Relaxed structures from a DFT study of Al on Cd's site in CdS (F-43m)

They can include metastable forms and reference structures, such as a clean host or a free molecule. Learned potentials proposed many of the starting structures, and made any amorphous part.

A periodic cell (CdS), relaxed in r2SCAN:
{"group": "Cm", "cell": {"a": 7.198, "b": 4.156, "c": 4.156, "beta": 125.26}, "sites": [["Cd", "2a", 0.4993, 0.5, 0.9992], ["S", "2a", 0.2506, 0.5, 0.2508]]}

A periodic cell (1 Al, 26 Cd and 27 S atoms, charge +1), relaxed in r2SCAN:
54
Lattice="-8.8163 0 8.8163 0 8.8163 8.8163 -8.8163 8.8163 0" pbc="T T T"
Cd -2.933 2.938 0.022
Cd -5.89 5.897 0.018
Cd -2.925 0.03 2.93
Cd -5.878 2.943 2.941
Cd -0.02 2.938 2.929
Cd -8.795 5.888 2.931
Cd -2.943 5.886 2.942
Cd -5.894 8.813 2.922
S -4.406 4.402 4.41
S -7.349 7.35 4.407
S -10.272 10.275 4.412
Cd -5.883 0.03 5.882
Cd -8.802 2.93 5.891
Cd -2.936 2.945 5.878
Cd -11.754 5.884 5.876
Cd -5.874 5.883 5.875
Cd -0.02 5.897 5.89
Cd -8.813 8.817 5.895
Cd -2.93 8.813 5.889
Cd -5.882 11.762 5.88
S -10.288 7.339 7.344
S -7.342 10.283 7.346
S -7.354 4.406 7.352
S -4.405 7.351 7.353
S -13.22 10.274 7.357
S -10.275 13.219 7.356
Cd -5.887 2.936 8.792
Cd -8.816 5.9 8.815
Cd -2.925 5.895 8.798
Cd -11.737 8.818 8.818
Cd -5.894 8.819 8.815
Cd -8.815 11.741 8.817
Al -8.815 17.624 8.818
S -16.309 10.14 10.138
S -10.141 16.299 10.148
S -10.279 4.408 10.281
S -7.343 7.339 10.289
S -13.226 7.353 10.282
S -10.287 10.283 10.289
S -4.409 10.274 10.279
S -13.223 13.221 10.274
S -7.351 13.218 10.28
Cd -8.818 8.818 11.737
Cd -11.754 11.76 11.749
Cd -5.876 5.884 11.753
S -10.282 7.353 13.228
S -13.226 10.277 13.223
S -7.357 10.275 13.225
S -16.173 13.224 13.226
S -10.276 13.217 13.226
S -13.221 16.169 13.223
S -13.224 13.222 16.174
S -10.141 10.136 16.315
S -16.301 16.303 16.304

A periodic cell (1 Al, 63 Cd and 64 S atoms, charge +1), relaxed in r2SCAN:
128
Lattice="-11.755 0 11.755 0 11.755 11.755 -11.755 11.755 0" pbc="T T T"
Cd -2.924 2.924 0.027
Cd -8.837 8.838 0.025
Cd -2.921 0.029 2.922
Cd -5.883 2.943 2.942
Cd -0.027 2.925 2.921
Cd -8.813 5.873 2.942
Cd -2.944 5.886 2.943
Cd -11.729 8.834 2.921
Cd -5.875 8.816 2.942
Cd -8.839 11.736 2.917
S -4.406 4.404 4.407
S -7.348 7.346 4.407
S -10.292 10.293 4.41
S -13.214 13.215 4.412
Cd -8.814 2.942 5.872
Cd -2.941 2.943 5.883
Cd -5.877 5.877 5.878
Cd -14.691 8.82 5.878
Cd -8.813 8.815 5.881
Cd -2.944 8.816 5.873
Cd -11.753 11.755 5.904
Cd -8.819 14.695 5.877
S -7.349 4.403 7.349
S -10.291 7.343 7.344
S -4.406 7.346 7.349
S -7.344 10.29 7.344
S -16.164 13.217 7.344
S -13.218 16.164 7.345
S -13.227 10.28 7.351
S -10.281 13.227 7.351
Cd -8.831 0.03 8.83
Cd -11.732 2.921 8.835
Cd -5.871 2.943 8.813
Cd -14.693 5.88 8.818
Cd -8.813 5.884 8.812
Cd -2.941 5.874 8.813
Cd -17.633 8.821 8.818
Cd -11.752 8.82 8.818
Cd -5.882 8.815 8.812
Cd -0.027 8.838 8.835
Cd -2.922 11.736 8.835
Cd -14.691 11.759 8.818
Cd -8.819 11.753 8.818
Cd -11.758 14.692 8.818
Cd -5.881 14.696 8.818
Cd -8.82 17.635 8.819
S -10.295 4.41 10.293
S -13.229 7.349 10.281
S -7.344 7.343 10.29
S -16.159 10.281 10.282
S -10.286 10.284 10.286
S -4.41 10.293 10.293
S -19.098 13.215 10.294
S -13.224 13.222 10.286
S -7.351 13.227 10.282
S -16.165 16.164 10.291
S -10.282 16.158 10.282
S -13.215 19.098 10.294
Cd -8.834 2.924 11.726
Cd -2.92 8.836 11.729
Cd -11.756 5.906 11.754
Cd -14.692 8.82 11.758
Cd -8.819 8.82 11.751
Cd -17.606 11.755 11.756
Cd -11.755 11.756 11.755
Cd -5.904 11.755 11.754
Cd -14.692 14.692 11.751
Cd -8.819 14.692 11.758
Cd -17.632 17.635 11.765
Cd -11.755 17.607 11.755
Al -11.755 23.507 11.756
S -22.189 13.079 13.076
S -13.079 22.184 13.081
S -13.217 4.411 13.216
S -16.167 7.344 13.22
S -10.283 7.35 13.227
S -19.101 10.293 13.217
S -13.225 10.285 13.224
S -7.351 10.281 13.228
S -16.16 13.227 13.228
S -10.286 13.222 13.224
S -4.411 13.214 13.216
S -19.13 16.135 13.215
S -13.228 16.157 13.228
S -7.344 16.163 13.219
S -16.135 19.128 13.215
S -10.293 19.097 13.217
Cd -8.818 5.881 14.691
Cd -11.759 8.82 14.691
Cd -5.877 8.821 14.691
Cd -14.693 11.753 14.691
Cd -8.819 11.759 14.691
Cd -17.633 14.694 14.69
Cd -11.752 14.692 14.691
Cd -14.692 17.634 14.69
S -19.131 13.216 16.135
S -22.049 16.137 16.136
S -13.216 19.127 16.136
S -16.135 22.048 16.135
S -13.22 7.344 16.166
S -16.167 10.29 16.166
S -10.283 10.281 16.159
S -13.229 13.227 16.159
S -7.345 13.217 16.166
S -16.164 16.163 16.162
S -10.291 16.163 16.166
S -19.102 19.103 16.162
Cd -8.819 8.821 17.631
Cd -17.635 11.769 17.631
Cd -11.758 11.755 17.605
Cd -14.694 14.695 17.631
Cd -23.5 17.636 17.633
Cd -17.633 17.636 17.631
Cd -11.766 17.633 17.633
Cd -17.631 23.501 17.631
S -13.219 10.294 19.1
S -16.138 13.216 19.129
S -10.296 13.214 19.099
S -13.217 16.134 19.13
S -19.104 16.164 19.102
S -22.05 19.13 19.13
S -16.163 19.102 19.102
S -19.128 22.048 19.128
S -16.138 16.136 22.049
S -19.131 19.13 22.05
S -13.078 13.077 22.19
S -22.185 22.186 22.185
Cd -17.635 17.636 23.499

A periodic cell (64 Cd and 64 S atoms), relaxed in r2SCAN:
128
Lattice="-11.755 0 11.755 0 11.755 11.755 -11.755 11.755 0" pbc="T T T"
Cd 0 0.002 0
Cd -2.939 2.941 0
Cd -5.878 5.879 0
Cd -8.816 8.818 0
Cd -2.939 0.002 2.939
Cd -5.878 2.941 2.938
Cd 0 2.941 2.938
Cd -8.817 5.879 2.939
Cd -2.939 5.879 2.938
Cd -11.755 8.818 2.938
Cd -5.878 8.818 2.938
Cd -8.816 11.757 2.938
S -4.408 4.406 4.408
S -7.347 7.345 4.408
S -10.285 10.284 4.408
S -13.224 13.223 4.408
Cd -5.878 0.002 5.877
Cd -8.816 2.941 5.877
Cd -2.939 2.941 5.877
Cd -11.755 5.879 5.877
Cd -5.878 5.879 5.877
Cd 0 5.879 5.877
Cd -14.694 8.818 5.877
Cd -8.816 8.818 5.877
Cd -2.939 8.818 5.877
Cd -11.755 11.757 5.877
Cd -5.878 11.757 5.877
Cd -8.816 14.696 5.877
S -7.347 4.406 7.347
S -10.285 7.345 7.347
S -4.408 7.345 7.347
S -13.224 10.284 7.347
S -7.347 10.284 7.347
S -16.163 13.223 7.347
S -10.285 13.223 7.347
S -13.224 16.161 7.347
Cd -8.816 0.002 8.816
Cd -11.755 2.941 8.816
Cd -5.878 2.941 8.816
Cd -14.694 5.879 8.816
Cd -8.816 5.879 8.816
Cd -2.939 5.879 8.816
Cd -17.633 8.818 8.816
Cd -11.755 8.818 8.816
Cd -5.878 8.818 8.816
Cd 0 8.818 8.816
Cd -14.694 11.757 8.816
Cd -8.816 11.757 8.816
Cd -2.939 11.757 8.816
Cd -11.755 14.696 8.816
Cd -5.878 14.696 8.816
Cd -8.816 17.634 8.816
S -10.285 4.406 10.286
S -13.224 7.345 10.286
S -7.347 7.345 10.286
S -16.163 10.284 10.286
S -10.285 10.284 10.286
S -4.408 10.284 10.286
S -19.102 13.223 10.286
S -13.224 13.223 10.286
S -7.347 13.223 10.286
S -16.163 16.161 10.286
S -10.285 16.161 10.286
S -13.224 19.1 10.286
Cd -8.816 2.941 11.755
Cd -11.755 5.879 11.755
Cd -5.878 5.879 11.755
Cd -14.694 8.818 11.755
Cd -8.816 8.818 11.755
Cd -2.939 8.818 11.755
Cd -17.633 11.757 11.755
Cd -11.755 11.757 11.755
Cd -5.878 11.757 11.755
Cd -14.694 14.696 11.755
Cd -8.816 14.696 11.755
Cd -11.755 17.634 11.755
S -13.224 4.406 13.225
S -16.163 7.345 13.225
S -10.285 7.345 13.225
S -19.102 10.284 13.225
S -13.224 10.284 13.225
S -7.347 10.284 13.225
S -22.04 13.223 13.225
S -16.163 13.223 13.225
S -10.285 13.223 13.225
S -4.408 13.223 13.225
S -19.102 16.161 13.225
S -13.224 16.161 13.225
S -7.347 16.161 13.225
S -16.163 19.1 13.225
S -10.285 19.1 13.225
S -13.224 22.039 13.225
Cd -8.816 5.879 14.693
Cd -11.755 8.818 14.694
Cd -5.878 8.818 14.694
Cd -14.694 11.757 14.694
Cd -8.816 11.757 14.694
Cd -17.633 14.696 14.694
Cd -11.755 14.696 14.694
Cd -14.694 17.634 14.694
S -13.224 7.345 16.163
S -16.163 10.284 16.163
S -10.285 10.284 16.163
S -19.102 13.223 16.163
S -13.224 13.223 16.163
S -7.347 13.223 16.163
S -22.04 16.161 16.163
S -16.163 16.161 16.163
S -10.285 16.161 16.163
S -19.102 19.1 16.163
S -13.224 19.1 16.163
S -16.163 22.039 16.163
Cd -8.816 8.818 17.632
Cd -11.755 11.757 17.632
Cd -14.694 14.696 17.632
Cd -17.633 17.634 17.632
S -13.224 10.284 19.102
S -16.163 13.222 19.102
S -10.285 13.222 19.102
S -19.102 16.161 19.102
S -13.224 16.161 19.102
S -22.04 19.1 19.102
S -16.163 19.1 19.102
S -19.102 22.039 19.102
S -13.224 13.223 22.041
S -16.163 16.161 22.041
S -19.102 19.1 22.041
S -22.04 22.039 22.041

A periodic cell (CdS), relaxed in HSE06:
{"group": "Cm", "cell": {"a": 7.198, "b": 4.156, "c": 4.156, "beta": 125.26}, "sites": [["Cd", "2a", 0.4993, 0.5, 0.9992], ["S", "2a", 0.2506, 0.5, 0.2508]]}

A periodic cell (1 Al, 26 Cd and 27 S atoms, charge +1), relaxed in HSE06:
54
Lattice="-8.8163 0 8.8163 0 8.8163 8.8163 -8.8163 8.8163 0" pbc="T T T"
Cd -2.935 2.94 0.034
Cd -5.886 5.892 0.031
Cd -2.931 0.041 2.934
Cd -5.875 2.946 2.943
Cd -0.033 2.941 2.934
Cd -8.784 5.887 2.934
Cd -2.945 5.881 2.944
Cd -5.89 8.799 2.927
S -4.406 4.401 4.41
S -7.348 7.349 4.414
S -10.276 10.278 4.417
Cd -5.88 0.042 5.879
Cd -8.788 2.935 5.886
Cd -2.938 2.948 5.876
Cd -11.753 5.886 5.879
Cd -5.872 5.879 5.873
Cd -0.032 5.892 5.884
Cd -8.814 8.819 5.894
Cd -2.932 8.799 5.886
Cd -5.882 11.76 5.881
S -10.286 7.341 7.346
S -7.343 10.282 7.346
S -7.352 4.411 7.351
S -4.412 7.35 7.35
S -13.214 10.277 7.354
S -10.277 13.215 7.354
Cd -5.883 2.939 8.78
Cd -8.816 5.899 8.816
Cd -2.931 5.891 8.784
Cd -11.738 8.819 8.817
Cd -5.893 8.819 8.816
Cd -8.815 11.741 8.816
Al -8.814 17.623 8.819
S -16.302 10.149 10.147
S -10.151 16.291 10.155
S -10.281 4.413 10.282
S -7.345 7.341 10.288
S -13.219 7.351 10.284
S -10.286 10.282 10.288
S -4.414 10.277 10.281
S -13.223 13.221 10.273
S -7.351 13.213 10.281
Cd -8.817 8.819 11.738
Cd -11.753 11.758 11.75
Cd -5.879 5.887 11.752
S -10.283 7.352 13.221
S -13.226 10.271 13.225
S -7.354 10.277 13.219
S -16.174 13.223 13.225
S -10.272 13.219 13.225
S -13.222 16.172 13.224
S -13.225 13.222 16.177
S -10.146 10.144 16.307
S -16.294 16.294 16.296

A periodic cell (1 Al, 26 Cd and 27 S atoms, net moment 1 μB), relaxed in HSE06:
54
Lattice="-8.8163 0 8.8163 0 8.8163 8.8163 -8.8163 8.8163 0" pbc="T T T"
Cd -2.927 2.941 0.028
Cd -5.884 5.899 0.023
Cd -2.923 0.031 2.934
Cd -5.875 2.947 2.941
Cd -0.014 2.945 2.938
Cd -8.795 5.894 2.934
Cd -5.887 8.817 2.929
S -4.403 4.407 4.412
S -7.345 7.355 4.411
S -10.273 10.284 4.415
Cd -5.88 0.032 5.887
Cd -8.795 2.936 5.892
Cd -2.931 2.953 5.883
Cd -11.754 5.885 5.879
Cd -5.869 5.888 5.878
Cd -0.011 5.901 5.894
Cd -8.813 8.822 5.893
Cd -2.926 8.816 5.893
S -10.285 7.344 7.348
S -7.348 4.413 7.353
S -4.4 7.356 7.356
S -13.216 10.284 7.356
S -7.341 10.286 7.35
S -10.272 13.23 7.359
Cd -5.88 2.943 8.797
Cd -8.814 5.9 8.818
Cd -2.923 5.9 8.806
Al -17.624 8.818 8.824
Cd -11.739 8.822 8.818
Cd -5.887 8.822 8.819
Cd -8.814 11.748 8.819
S -16.3 10.154 10.148
S -10.14 16.306 10.151
S -10.277 4.415 10.288
S -7.341 7.345 10.292
S -13.221 7.357 10.288
S -10.284 10.286 10.291
S -4.404 10.28 10.284
S -13.22 13.227 10.281
S -7.349 13.225 10.283
Cd -8.814 8.823 11.744
Cd -11.754 5.89 11.765
Cd -5.872 5.89 11.759
Cd -11.75 11.765 11.755
S -10.277 7.359 13.234
S -13.221 10.282 13.229
S -7.351 10.282 13.228
S -16.165 13.229 13.231
S -10.271 13.223 13.23
S -13.218 16.176 13.229
Cd -14.693 11.766 14.703
S -13.219 13.226 16.182
S -10.137 10.144 16.317
S -16.296 16.308 16.308

A periodic cell (CdS), relaxed in DD-RSH-CAM:
{"group": "Cm", "cell": {"a": 7.198, "b": 4.156, "c": 4.156, "beta": 125.26}, "sites": [["Cd", "2a", 0.4993, 0.5, 0.9992], ["S", "2a", 0.2506, 0.5, 0.2508]]}

A periodic cell (1 Al, 26 Cd and 27 S atoms, charge +1), relaxed in DD-RSH-CAM:
54
Lattice="-8.8163 0 8.8163 0 8.8163 8.8163 -8.8163 8.8163 0" pbc="T T T"
Cd -2.933 2.938 0.022
Cd -5.89 5.897 0.018
Cd -2.925 0.03 2.93
Cd -5.878 2.943 2.941
Cd -0.02 2.938 2.929
Cd -8.795 5.888 2.931
Cd -2.943 5.886 2.942
Cd -5.894 8.813 2.922
S -4.406 4.402 4.41
S -7.349 7.35 4.407
S -10.272 10.275 4.412
Cd -5.883 0.03 5.882
Cd -8.802 2.93 5.891
Cd -2.936 2.945 5.878
Cd -11.754 5.884 5.876
Cd -5.874 5.883 5.875
Cd -0.02 5.897 5.89
Cd -8.813 8.817 5.895
Cd -2.93 8.813 5.889
Cd -5.882 11.762 5.88
S -10.288 7.339 7.344
S -7.342 10.283 7.346
S -7.354 4.406 7.352
S -4.405 7.351 7.353
S -13.22 10.274 7.357
S -10.275 13.219 7.356
Cd -5.887 2.936 8.792
Cd -8.816 5.9 8.815
Cd -2.925 5.895 8.798
Cd -11.737 8.818 8.818
Cd -5.894 8.819 8.815
Cd -8.815 11.741 8.817
Al -8.815 17.624 8.818
S -16.309 10.14 10.138
S -10.141 16.299 10.148
S -10.279 4.408 10.281
S -7.343 7.339 10.289
S -13.226 7.353 10.282
S -10.287 10.283 10.289
S -4.409 10.274 10.279
S -13.223 13.221 10.274
S -7.351 13.218 10.28
Cd -8.818 8.818 11.737
Cd -11.754 11.76 11.749
Cd -5.876 5.884 11.753
S -10.282 7.353 13.228
S -13.226 10.277 13.223
S -7.357 10.275 13.225
S -16.173 13.224 13.226
S -10.276 13.217 13.226
S -13.221 16.169 13.223
S -13.224 13.222 16.174
S -10.141 10.136 16.315
S -16.301 16.303 16.304

A periodic cell (1 Al, 26 Cd and 27 S atoms, net moment 1 μB), relaxed in DD-RSH-CAM:
54
Lattice="-8.8163 0 8.8163 0 8.8163 8.8163 -8.8163 8.8163 0" pbc="T T T"
Cd -2.923 2.938 0.026
Cd -5.887 5.902 0.02
Cd -2.92 0.027 2.931
Cd -5.876 2.947 2.94
Cd -0.011 2.942 2.935
Cd -8.797 5.897 2.931
S -4.404 4.407 4.412
S -7.346 7.355 4.409
S -10.273 10.285 4.413
Cd -5.883 0.029 5.89
Cd -8.798 2.933 5.896
Cd -2.93 2.952 5.883
Cd -11.755 5.885 5.879
Cd -5.869 5.888 5.878
Cd -0.008 5.904 5.897
Cd -8.813 8.822 5.893
Cd -2.924 8.818 5.896
S -10.285 7.344 7.347
S -7.341 10.287 7.35
S -7.348 4.412 7.353
S -4.398 7.356 7.356
S -13.218 10.284 7.356
S -10.272 13.233 7.359
Cd -5.883 2.94 8.8
Cd -8.814 5.899 8.818
Cd -2.92 5.902 8.809
Al -17.624 8.819 8.824
Cd -11.74 8.822 8.818
Cd -5.886 8.822 8.819
Cd -8.814 11.749 8.819
S -16.307 10.149 10.142
S -10.133 16.313 10.144
S -10.277 4.414 10.288
S -7.341 7.345 10.292
S -13.222 7.357 10.288
S -10.284 10.287 10.291
S -4.402 10.281 10.284
S -13.22 13.227 10.28
S -7.349 13.228 10.283
Cd -14.706 8.819 11.743
Cd -8.814 8.822 11.745
Cd -11.753 5.89 11.765
Cd -5.871 5.889 11.76
Cd -11.75 11.765 11.755
S -10.277 7.359 13.236
S -13.221 10.281 13.229
S -7.351 10.282 13.23
S -16.166 13.23 13.231
S -10.27 13.224 13.23
S -13.218 16.178 13.229
Cd -14.692 11.766 14.703
S -13.219 13.226 16.183
S -10.131 10.138 16.323
S -16.303 16.315 16.315
